Relaxed structures: MnO2

In MnO2, every Mn atom was replaced by Nb, Sn or Hf. Each began in the structure of MnO2, and the atoms and the lattice relaxed within its symmetry.

MnO2 (P42/mnm), spin-polarized, not the ground state, relaxed in PBEsol (GPAW):
{"group": "P4_2/mnm", "cell": {"a": 4.414, "c": 2.859}, "sites": [["Mn", "2a", 0, 0, 0], ["O", "4f", 0.1952, 0.8048, 0.5]]}
